Relaxed structures: Sc2FeIr5B2

In Sc2FeIr5B2, one B atom in 8 was replaced by C or Ga. All runs used one cell of 40 atoms, in which the atoms and the lattice relaxed.

Sc2FeIr5B2 (P4/mbm), spin-polarized, relaxed in r2SCAN:
{"group": "P4/mbm", "cell": {"a": 9.352, "c": 3.038}, "sites": [["B", "4g", 0.1248, 0.3752, 0], ["Fe", "2a", 0, 0, 0], ["Ir", "2c", 0, 0.5, 0.5], ["Ir", "8j", 0.0696, 0.2158, 0.5], ["Sc", "4g", 0.1764, 0.6764, 0]]}

Sc2FeIr5B2 (P4/mbm), spin-polarized, relaxed in PBEsol:
{"group": "P4/mbm", "cell": {"a": 9.279, "c": 3.032}, "sites": [["B", "4g", 0.1248, 0.3752, 0], ["Fe", "2a", 0, 0, 0], ["Ir", "2c", 0, 0.5, 0.5], ["Ir", "8j", 0.0693, 0.2151, 0.5], ["Sc", "4g", 0.1764, 0.6764, 0]]}

C substituting for B in Sc2FeIr5B2 (P4/mbm), 1 in 8, spin-polarized, relaxed in r2SCAN:
{"group": "Amm2", "cell": {"a": 6.091, "b": 13.204, "c": 13.197}, "sites": [["B", "2a", 0, 0, 0.1256], ["B", "2b", 0.5, 0, 0.1227], ["B", "2b", 0.5, 0, 0.8763], ["B", "4d", 0, 0.1244, 0.4999], ["B", "4e", 0.5, 0.1248, 0.4998], ["C", "2a", 0, 0, 0.8742], ["Fe", "4d", 0, 0.2497, 0.2498], ["Fe", "4e", 0.5, 0.2487, 0.7507], ["Ir", "4c", 0.2461, 0, 0.9991], ["Ir", "4c", 0.2505, 0, 0.4997], ["Ir", "8f", 0.2475, 0.1059, 0.8237], ["Ir", "8f", 0.2501, 0.1771, 0.3927], ["Ir", "8f", 0.2505, 0.1766, 0.6074], ["Ir", "8f", 0.2507, 0.1073, 0.1766], ["Sc", "2a", 0, 0, 0.3235], ["Sc", "2a", 0, 0, 0.6752], ["Sc", "2b", 0.5, 0, 0.3229], ["Sc", "2b", 0.5, 0, 0.6762], ["Sc", "4d", 0, 0.1779, 0.0018], ["Sc", "4e", 0.5, 0.176, 0.0002]]}

C substituting for B in Sc2FeIr5B2 (P4/mbm), 1 in 8, spin-polarized, relaxed in PBEsol:
{"group": "Amm2", "cell": {"a": 6.101, "b": 13.077, "c": 13.07}, "sites": [["B", "2a", 0, 0, 0.1259], ["B", "2b", 0.5, 0, 0.122], ["B", "2b", 0.5, 0, 0.8765], ["B", "4d", 0, 0.1242, 0.5], ["B", "4e", 0.5, 0.1248, 0.4999], ["C", "2a", 0, 0, 0.8738], ["Fe", "4d", 0, 0.2497, 0.2499], ["Fe", "4e", 0.5, 0.2483, 0.7509], ["Ir", "4c", 0.2445, 0, 0.9992], ["Ir", "4c", 0.2507, 0, 0.4997], ["Ir", "8f", 0.247, 0.1062, 0.8233], ["Ir", "8f", 0.2502, 0.1776, 0.3922], ["Ir", "8f", 0.2507, 0.1771, 0.6079], ["Ir", "8f", 0.251, 0.1079, 0.1769], ["Sc", "2a", 0, 0, 0.3237], ["Sc", "2a", 0, 0, 0.6752], ["Sc", "2b", 0.5, 0, 0.323], ["Sc", "2b", 0.5, 0, 0.6764], ["Sc", "4d", 0, 0.1779, 0.0016], ["Sc", "4e", 0.5, 0.1754, 0.9998]]}

Ga substituting for B in Sc2FeIr5B2 (P4/mbm), 1 in 8, spin-polarized, relaxed in r2SCAN:
{"group": "Amm2", "cell": {"a": 6.218, "b": 13.218, "c": 13.207}, "sites": [["B", "2a", 0, 0, 0.1202], ["B", "2b", 0.5, 0, 0.1306], ["B", "2b", 0.5, 0, 0.8746], ["B", "4d", 0, 0.1249, 0.4993], ["B", "4e", 0.5, 0.1233, 0.4999], ["Fe", "4d", 0, 0.2495, 0.7506], ["Fe", "4e", 0.5, 0.2443, 0.2473], ["Ga", "2a", 0, 0, 0.8751], ["Ir", "4c", 0.2489, 0, 0.5003], ["Ir", "4c", 0.2723, 0, 0.0043], ["Ir", "8f", 0.2471, 0.1065, 0.1786], ["Ir", "8f", 0.2492, 0.1759, 0.3929], ["Ir", "8f", 0.2492, 0.1771, 0.6069], ["Ir", "8f", 0.2724, 0.1146, 0.8199], ["Sc", "2a", 0, 0, 0.324], ["Sc", "2a", 0, 0, 0.6712], ["Sc", "2b", 0.5, 0, 0.3257], ["Sc", "2b", 0.5, 0, 0.6731], ["Sc", "4d", 0, 0.176, 0.0023], ["Sc", "4e", 0.5, 0.18, 0.0022]]}

Ga substituting for B in Sc2FeIr5B2 (P4/mbm), 1 in 8, spin-polarized, relaxed in PBEsol:
{"group": "Amm2", "cell": {"a": 6.268, "b": 13.045, "c": 13.041}, "sites": [["B", "2a", 0, 0, 0.1181], ["B", "2b", 0.5, 0, 0.1317], ["B", "2b", 0.5, 0, 0.8754], ["B", "4d", 0, 0.1249, 0.4988], ["B", "4e", 0.5, 0.1234, 0.5002], ["Fe", "4d", 0, 0.2477, 0.7518], ["Fe", "4e", 0.5, 0.2427, 0.2463], ["Ga", "2a", 0, 0, 0.8729], ["Ir", "4c", 0.2492, 0, 0.5], ["Ir", "4c", 0.2727, 0, 0.0041], ["Ir", "8f", 0.2441, 0.1069, 0.1794], ["Ir", "8f", 0.2486, 0.1776, 0.6074], ["Ir", "8f", 0.2502, 0.1767, 0.3926], ["Ir", "8f", 0.278, 0.1154, 0.8196], ["Sc", "2a", 0, 0, 0.3245], ["Sc", "2a", 0, 0, 0.6704], ["Sc", "2b", 0.5, 0, 0.3253], ["Sc", "2b", 0.5, 0, 0.6718], ["Sc", "4d", 0, 0.1757, 0.0012], ["Sc", "4e", 0.5, 0.1799, 0.0047]]}
